Crystal record: Pb4Zn3S3Se4 (Cm)

This crystal was modelled from Pb4Sn3S3Se4 (Cm; itself made from PbSe by substitution) by replacing Sn by Zn.

How was it computed?
We optimised the atoms and lattice with plane-wave PBEsol in GPAW, keeping the symmetry. We then ran the hybrid HSE06 (VASP) and r2SCAN (VASP) on the result.

Computing times, on virtual CPUs of a shared Intel Xeon server
Method | k-points | One run
PBEsol (GPAW) | 5×5×3 | 6.3 min on 8 CPUs
r2SCAN (VASP) | 5×5×3 | not given
HSE06 (VASP) | 3×3×2 | not given
One run is the wall time to compute the 14-atom cell from scratch, at fixed geometry with those k-points, plus any analysis of its bands, orbitals and charges, which differs between methods. Semilocal runs correct the energies, forces and stresses of HSE06 (VASP) for a coarse k-mesh, and a single run's time leaves them out.

A machine-learned potential finds that this structure, once disturbed, distorts and gains at least 41 meV per atom. Spin-orbit coupling is left out of the properties listed below, though the crystal holds Pb. The formation energy's elemental references include the S8 molecule. The HSE06 k-mesh is coarse, which can put its gap about 0.1 eV off.

Where are the atoms?
data_Pb4Zn3S3Se4
_symmetry_space_group_name_H-M 'Cm'
_symmetry_Int_Tables_number 8
_cell_length_a 12.956
_cell_length_b 5.853
_cell_length_c 9.175
_cell_angle_alpha 90
_cell_angle_beta 103.9
_cell_angle_gamma 90
loop_
_atom_site_label
_atom_site_fract_x
_atom_site_fract_y
_atom_site_fract_z
S1 0.4732 0 0.9916
S2 0.9299 0 0.2878
S3 0.3649 0 0.5698
Se1 0.642 0 0.4292
Se2 0.121 0 0.6906
Se3 0.8168 0 0.8677
Se4 0.1699 0 0.174
Zn1 0.9804 0 0.0541
Zn2 0.3159 0 0.803
Zn3 0.1229 0 0.4225
Pb1 0.419 0 0.2699
Pb2 0.8674 0 0.5789
Pb3 0.7 0 0.1365
Pb4 0.5767 0 0.7244

What does the calculation predict?
Band gap (eV): PBEsol gives 0.53, HSE06 gives 1.18, r2SCAN gives 0.88
Formation energy (eV/atom): PBEsol gives −0.470
Volume per atom (Å³): PBEsol gives 24.12
Harmonic-mean electron mass (m_e): PBEsol gives 0.367

In PBEsol the gap is indirect; the valence edge is mainly S p, Pb s and Se p; the conduction edge is mainly Zn s and Pb p. The machine-learned potential MACE-MPA-0 has no result, as it relaxes the crystal to another structure.